Relaxed structures: Pb2Sn2TeSSe2

In Pb2Sn2TeSSe2, every Pb atom was replaced by Mg, Ge, Cd or Hg. Each began in the structure of Pb2Sn2TeSSe2, and the atoms and the lattice relaxed within its symmetry.

Pb2Sn2TeSSe2 (Cm), relaxed in rev-vdW-DF2 (VASP):
{"group": "Cm", "cell": {"a": 14.873, "b": 4.305, "c": 8.807, "beta": 125.88}, "sites": [["Pb", "2a", 0.1235, 0, 0.0122], ["Pb", "2a", 0.3727, 0.5, 0.5198], ["S", "2a", 0.3489, 0, 0.7206], ["Se", "2a", 0.1383, 0.5, 0.2631], ["Se", "2a", 0.1422, 0.5, 0.7569], ["Sn", "2a", 0.1314, 0, 0.5134], ["Sn", "2a", 0.3694, 0.5, 0.978], ["Te", "2a", 0.3735, 0, 0.236]]}

Ge2Sn2TeSSe2 (Cm), relaxed in rev-vdW-DF2 (VASP):
{"group": "Cm", "cell": {"a": 14.31, "b": 4.112, "c": 8.621, "beta": 124.88}, "sites": [["Ge", "2a", 0.1371, 0, 0.04], ["Ge", "2a", 0.358, 0.5, 0.5128], ["S", "2a", 0.3457, 0, 0.684], ["Se", "2a", 0.1441, 0.5, 0.2492], ["Se", "2a", 0.1441, 0.5, 0.7692], ["Sn", "2a", 0.1223, 0, 0.5241], ["Sn", "2a", 0.3778, 0.5, 0.9855], ["Te", "2a", 0.371, 0, 0.2352]]}

Hg2Sn2TeSSe2 (Cm), held on the lattice of Pb2Sn2TeSSe2, relaxed in rev-vdW-DF2 (VASP):
{"group": "Cm", "cell": {"a": 14.873, "b": 4.304, "c": 8.814, "beta": 125.89}, "sites": [["Hg", "2a", 0.1655, 0, 0.0706], ["Hg", "2a", 0.3095, 0.5, 0.4967], ["S", "2a", 0.356, 0, 0.6992], ["Se", "2a", 0.104, 0.5, 0.1726], ["Se", "2a", 0.153, 0.5, 0.7692], ["Sn", "2a", 0.1355, 0, 0.542], ["Sn", "2a", 0.3838, 0.5, 0.9993], ["Te", "2a", 0.3927, 0, 0.2505]]}
